Relaxed structures: Ge2N2O

Films of Ge2N2O with (110) faces were cut to different thicknesses. Each has the bulk's composition, and bare surfaces. The in-plane lattice was held at the bulk's, and all atoms relaxed.

The (110) surface of Ge2N2O (Cmc21), 4.9 Å film, relaxed in r2SCAN (VASP):
10
Lattice="5.4924 0 0 0 5.1305 0 0 0 16.3066" pbc="T T F"
N 1.336 3.918 6.515
Ge 1.666 0.433 6.931
O 3.264 1.101 6.89
N 0.431 1.428 7.781
Ge 0.573 3.239 7.978
Ge 4.327 0.673 8.329
N 4.469 3.993 8.525
Ge 3.234 2.998 9.376
O 1.636 3.666 9.417
N 3.564 1.353 9.792

The (110) surface of Ge2N2O (Cmc21), 4.9 Å film, relaxed in PBEsol (Quantum ESPRESSO):
10
Lattice="5.4955 0 0 0 5.1287 0 0 0 16.3066" pbc="T T F"
N 1.372 3.906 6.539
O 3.287 1.113 6.853
Ge 1.691 0.431 6.953
N 0.439 1.425 7.786
Ge 0.574 3.238 7.993
Ge 4.329 0.674 8.314
N 4.464 3.989 8.521
Ge 3.212 2.996 9.354
O 1.616 3.678 9.453
N 3.531 1.342 9.768

The (110) surface of Ge2N2O (Cmc21), 9.8 Å film, relaxed in r2SCAN (VASP):
20
Lattice="5.4924 0 0 0 5.1305 0 0 0 21.2239" pbc="T T F"
N 1.305 3.903 6.497
Ge 1.629 0.405 6.937
O 3.196 1.15 6.981
N 0.398 1.414 7.758
Ge 0.593 3.217 7.996
Ge 4.327 0.629 8.277
N 4.465 3.963 8.529
O 1.655 3.535 9.409
N 3.701 1.394 9.811
Ge 3.342 3.19 9.769
N 3.649 3.959 11.413
Ge 4.008 0.625 11.455
O 0.202 0.97 11.815
N 2.886 1.398 12.695
Ge 3.023 3.194 12.947
Ge 1.265 0.652 13.228
N 1.46 3.979 13.466
O 4.154 3.716 14.243
Ge 0.229 2.97 14.287
N 0.552 1.338 14.727

The (110) surface of Ge2N2O (Cmc21), 9.8 Å film, relaxed in PBEsol (Quantum ESPRESSO):
20
Lattice="5.4955 0 0 0 5.1287 0 0 0 21.2239" pbc="T T F"
N 1.327 3.893 6.503
Ge 1.652 0.399 6.954
O 3.216 1.165 6.963
N 0.409 1.41 7.763
Ge 0.602 3.216 8.005
Ge 4.335 0.626 8.273
N 4.467 3.956 8.526
O 1.648 3.554 9.433
N 3.693 1.387 9.806
Ge 3.34 3.187 9.769
N 3.661 3.951 11.418
Ge 4.014 0.623 11.455
O 0.211 0.99 11.791
N 2.888 1.391 12.698
Ge 3.019 3.19 12.951
Ge 1.256 0.651 13.219
N 1.449 3.974 13.461
Ge 0.207 2.963 14.27
O 4.138 3.729 14.261
N 0.532 1.328 14.721

The (110) surface of Ge2N2O (Cmc21), 14.8 Å film, relaxed in r2SCAN (VASP):
30
Lattice="5.4924 0 0 0 5.1305 0 0 0 26.1412" pbc="T T F"
N 1.303 3.898 6.493
Ge 1.631 0.397 6.939
O 3.197 1.144 6.986
N 0.399 1.408 7.758
Ge 0.595 3.211 7.995
Ge 4.33 0.622 8.279
N 4.468 3.957 8.533
O 1.661 3.531 9.404
N 3.706 1.389 9.812
Ge 3.346 3.186 9.775
N 3.641 3.954 11.417
Ge 3.979 0.614 11.456
O 0.141 1.035 11.886
N 2.855 1.39 12.678
Ge 3.039 3.182 12.967
Ge 1.268 0.617 13.174
N 1.453 3.955 13.464
O 4.167 3.6 14.255
N 0.666 1.389 14.725
Ge 0.329 3.179 14.685
N 0.602 3.954 16.329
Ge 0.962 0.62 16.366
O 2.647 0.966 16.737
N 5.332 1.392 17.609
Ge 5.471 3.187 17.863
Ge 3.712 0.646 18.146
N 3.908 3.973 18.383
Ge 2.677 2.962 19.202
O 1.111 3.709 19.156
N 3.005 1.332 19.648

The (110) surface of Ge2N2O (Cmc21), 14.8 Å film, relaxed in PBEsol (Quantum ESPRESSO):
30
Lattice="5.4955 0 0 0 5.1287 0 0 0 26.1412" pbc="T T F"
N 1.325 3.886 6.494
Ge 1.653 0.391 6.948
O 3.217 1.158 6.961
N 0.412 1.402 7.759
Ge 0.604 3.209 7.998
Ge 4.337 0.618 8.269
N 4.47 3.949 8.523
O 1.653 3.549 9.423
N 3.703 1.382 9.804
Ge 3.345 3.183 9.771
N 3.653 3.947 11.418
Ge 3.988 0.613 11.455
O 0.152 1.054 11.868
N 2.862 1.385 12.681
Ge 3.045 3.18 12.972
Ge 1.266 0.616 13.17
N 1.448 3.95 13.46
O 4.158 3.619 14.274
N 0.657 1.383 14.723
Ge 0.322 3.177 14.687
N 0.607 3.946 16.337
Ge 0.966 0.619 16.371
O 2.657 0.984 16.718
N 5.336 1.384 17.618
Ge 5.469 3.183 17.872
Ge 3.706 0.644 18.144
N 3.898 3.967 18.382
Ge 2.657 2.955 19.193
O 1.093 3.722 19.18
N 2.985 1.322 19.648

The (110) surface of Ge2N2O (Cmc21), 19.7 Å film, relaxed in r2SCAN (VASP):
40
Lattice="5.4924 0 0 0 5.1305 0 0 0 31.0586" pbc="T T F"
N 1.303 3.896 6.483
Ge 1.63 0.396 6.926
O 3.196 1.143 6.974
N 0.399 1.406 7.748
Ge 0.595 3.21 7.985
Ge 4.328 0.619 8.268
N 4.468 3.954 8.522
O 1.661 3.528 9.394
N 3.709 1.386 9.804
Ge 3.346 3.182 9.765
N 3.639 3.951 11.408
Ge 3.979 0.611 11.45
O 0.14 1.031 11.886
N 2.855 1.386 12.672
Ge 3.041 3.178 12.961
Ge 1.269 0.612 13.173
N 1.456 3.952 13.464
O 4.171 3.597 14.246
N 0.674 1.385 14.726
Ge 0.332 3.177 14.689
N 0.591 3.951 16.332
Ge 0.934 0.612 16.37
O 2.586 1.031 16.812
N 5.302 1.386 17.595
Ge 5.489 3.177 17.886
Ge 3.717 0.613 18.098
N 3.903 3.952 18.386
O 1.126 3.596 19.172
Ge 2.779 3.176 19.609
N 3.119 1.385 19.651
Ge 3.411 0.617 21.294
N 3.049 3.951 21.254
O 5.097 0.963 21.664
N 2.29 1.389 22.537
Ge 2.429 3.185 22.791
Ge 0.67 0.644 23.074
N 0.867 3.971 23.311
Ge 5.128 2.961 24.132
O 3.562 3.708 24.084
N 5.455 1.33 24.576

The (110) surface of Ge2N2O (Cmc21), 19.7 Å film, relaxed in PBEsol (Quantum ESPRESSO):
40
Lattice="5.4955 0 0 0 5.1287 0 0 0 31.0586" pbc="T T F"
N 1.324 3.882 6.498
Ge 1.65 0.388 6.95
O 3.213 1.155 6.963
N 0.408 1.399 7.761
Ge 0.601 3.205 8.002
Ge 4.334 0.615 8.27
N 4.466 3.945 8.524
O 1.649 3.544 9.427
N 3.7 1.379 9.806
Ge 3.342 3.18 9.772
N 3.653 3.944 11.417
Ge 3.989 0.609 11.455
O 0.153 1.051 11.866
N 2.864 1.381 12.682
Ge 3.045 3.177 12.971
Ge 1.267 0.612 13.167
N 1.449 3.946 13.459
O 4.16 3.616 14.271
N 0.664 1.381 14.722
Ge 0.325 3.176 14.69
N 0.602 3.945 16.337
Ge 0.941 0.612 16.369
O 2.601 1.051 16.788
N 5.312 1.382 17.6
Ge 5.494 3.176 17.892
Ge 3.716 0.612 18.088
N 3.897 3.946 18.376
O 1.113 3.615 19.192
N 3.108 1.379 19.641
Ge 2.773 3.174 19.604
Ge 3.42 0.615 21.287
N 3.061 3.943 21.253
O 5.112 0.98 21.631
N 2.296 1.381 22.535
Ge 2.428 3.179 22.788
Ge 0.665 0.641 23.057
N 0.858 3.963 23.297
Ge 5.112 2.952 24.108
O 3.548 3.72 24.095
N 5.437 1.317 24.561
